Relaxed structures: CdZnSSe

Biaxial strain was applied to CdZnSSe in the (001) plane. Positive strain is tensile. Indices refer to the conventional cell of the ordered crystal (Pmm2). On the tetragonal axes of the simpler crystal in which S and Se aren't told apart, (001) is of the type {001}. The atoms and the rest of the lattice relaxed, so that the only stress is the imposed one.

CdZnSSe (Pmm2), relaxed in optPBE-vdW (VASP):
{"group": "Pmm2", "cell": {"a": 4.089, "b": 4.138, "c": 5.916}, "sites": [["Cd", "1a", 0, 0, 0.0134], ["S", "1b", 0, 0.5, 0.2733], ["Se", "1c", 0.5, 0, 0.7248], ["Zn", "1d", 0.5, 0.5, 0.4885]]}

CdZnSSe (Pmm2), relaxed in optB86b-vdW (VASP):
{"group": "Pmm2", "cell": {"a": 4.038, "b": 4.09, "c": 5.848}, "sites": [["Cd", "1a", 0, 0, 0.0136], ["S", "1b", 0, 0.5, 0.2734], ["Se", "1c", 0.5, 0, 0.7244], ["Zn", "1d", 0.5, 0.5, 0.4885]]}

CdZnSSe (Pmm2), -1.2% biaxial strain in the (001) plane, relaxed in r2SCAN (VASP):
{"group": "Pmm2", "cell": {"a": 3.981, "b": 4.03, "c": 5.92}, "sites": [["Cd", "1a", 0, 0, 0.0131], ["S", "1b", 0, 0.5, 0.2741], ["Se", "1c", 0.5, 0, 0.7241], ["Zn", "1d", 0.5, 0.5, 0.4887]]}

CdZnSSe (Pmm2), -1.2% biaxial strain in the (001) plane, relaxed in PBEsol (Quantum ESPRESSO):
{"group": "Pmm2", "cell": {"a": 3.951, "b": 4.002, "c": 5.874}, "sites": [["Cd", "1a", 0, 0, 0.0134], ["S", "1b", 0, 0.5, 0.2734], ["Se", "1c", 0.5, 0, 0.7246], ["Zn", "1d", 0.5, 0.5, 0.4886]]}

CdZnSSe (Pmm2), -1.2% biaxial strain in the (001) plane, relaxed in optPBE-vdW (VASP):
{"group": "Pmm2", "cell": {"a": 4.039, "b": 4.088, "c": 6.006}, "sites": [["Cd", "1a", 0, 0, 0.0131], ["S", "1b", 0, 0.5, 0.2732], ["Se", "1c", 0.5, 0, 0.7251], ["Zn", "1d", 0.5, 0.5, 0.4887]]}

CdZnSSe (Pmm2), +1.2% biaxial strain in the (001) plane, relaxed in r2SCAN (VASP):
{"group": "Pmm2", "cell": {"a": 4.077, "b": 4.128, "c": 5.741}, "sites": [["Cd", "1a", 0, 0, 0.0136], ["S", "1b", 0, 0.5, 0.2743], ["Se", "1c", 0.5, 0, 0.7234], ["Zn", "1d", 0.5, 0.5, 0.4887]]}

CdZnSSe (Pmm2), +1.2% biaxial strain in the (001) plane, relaxed in PBEsol (Quantum ESPRESSO):
{"group": "Pmm2", "cell": {"a": 4.047, "b": 4.099, "c": 5.692}, "sites": [["Cd", "1a", 0, 0, 0.0141], ["S", "1b", 0, 0.5, 0.2737], ["Se", "1c", 0.5, 0, 0.7239], ["Zn", "1d", 0.5, 0.5, 0.4883]]}

CdZnSSe (Pmm2), +1.2% biaxial strain in the (001) plane, relaxed in optPBE-vdW (VASP):
{"group": "Pmm2", "cell": {"a": 4.138, "b": 4.187, "c": 5.825}, "sites": [["Cd", "1a", 0, 0, 0.0136], ["S", "1b", 0, 0.5, 0.2733], ["Se", "1c", 0.5, 0, 0.7244], ["Zn", "1d", 0.5, 0.5, 0.4887]]}

CdZnSSe (Pmm2), +2.4% biaxial strain in the (001) plane, relaxed in r2SCAN (VASP):
{"group": "Pmm2", "cell": {"a": 4.126, "b": 4.177, "c": 5.648}, "sites": [["Cd", "1a", 0, 0, 0.014], ["S", "1b", 0, 0.5, 0.2745], ["Se", "1c", 0.5, 0, 0.7231], ["Zn", "1d", 0.5, 0.5, 0.4884]]}

CdZnSSe (Pmm2), +2.4% biaxial strain in the (001) plane, relaxed in PBEsol (Quantum ESPRESSO):
{"group": "Pmm2", "cell": {"a": 4.095, "b": 4.148, "c": 5.598}, "sites": [["Cd", "1a", 0, 0, 0.0144], ["S", "1b", 0, 0.5, 0.2739], ["Se", "1c", 0.5, 0, 0.7235], ["Zn", "1d", 0.5, 0.5, 0.4881]]}

CdZnSSe (Pmm2), +2.4% biaxial strain in the (001) plane, relaxed in optPBE-vdW (VASP):
{"group": "Pmm2", "cell": {"a": 4.187, "b": 4.237, "c": 5.731}, "sites": [["Cd", "1a", 0, 0, 0.0139], ["S", "1b", 0, 0.5, 0.2735], ["Se", "1c", 0.5, 0, 0.7241], ["Zn", "1d", 0.5, 0.5, 0.4885]]}

CdZnSSe (Pmm2), +2.4% biaxial strain in the (001) plane, relaxed in optB86b-vdW (VASP):
{"group": "Pmm2", "cell": {"a": 4.135, "b": 4.188, "c": 5.658}, "sites": [["Cd", "1a", 0, 0, 0.0143], ["S", "1b", 0, 0.5, 0.2737], ["Se", "1c", 0.5, 0, 0.7237], ["Zn", "1d", 0.5, 0.5, 0.4882]]}

CdZnSSe (Pmm2), +2.4% biaxial strain in the (001) plane, other dimensions held, relaxed in r2SCAN (VASP):
{"group": "Pmm2", "cell": {"a": 4.126, "b": 4.177, "c": 5.83}, "sites": [["Cd", "1a", 0, 0, 0.0132], ["S", "1b", 0, 0.5, 0.2737], ["Se", "1c", 0.5, 0, 0.7239], ["Zn", "1d", 0.5, 0.5, 0.4892]]}

CdZnSSe (Pmm2), +2.4% biaxial strain in the (001) plane, other dimensions held, relaxed in PBEsol (Quantum ESPRESSO):
{"group": "Pmm2", "cell": {"a": 4.095, "b": 4.148, "c": 5.784}, "sites": [["Cd", "1a", 0, 0, 0.0137], ["S", "1b", 0, 0.5, 0.2732], ["Se", "1c", 0.5, 0, 0.7245], ["Zn", "1d", 0.5, 0.5, 0.4886]]}

CdZnSSe (Pmm2), +2.4% biaxial strain in the (001) plane, other dimensions held, relaxed in optPBE-vdW (VASP):
{"group": "Pmm2", "cell": {"a": 4.187, "b": 4.237, "c": 5.916}, "sites": [["Cd", "1a", 0, 0, 0.0133], ["S", "1b", 0, 0.5, 0.2729], ["Se", "1c", 0.5, 0, 0.7251], ["Zn", "1d", 0.5, 0.5, 0.4887]]}
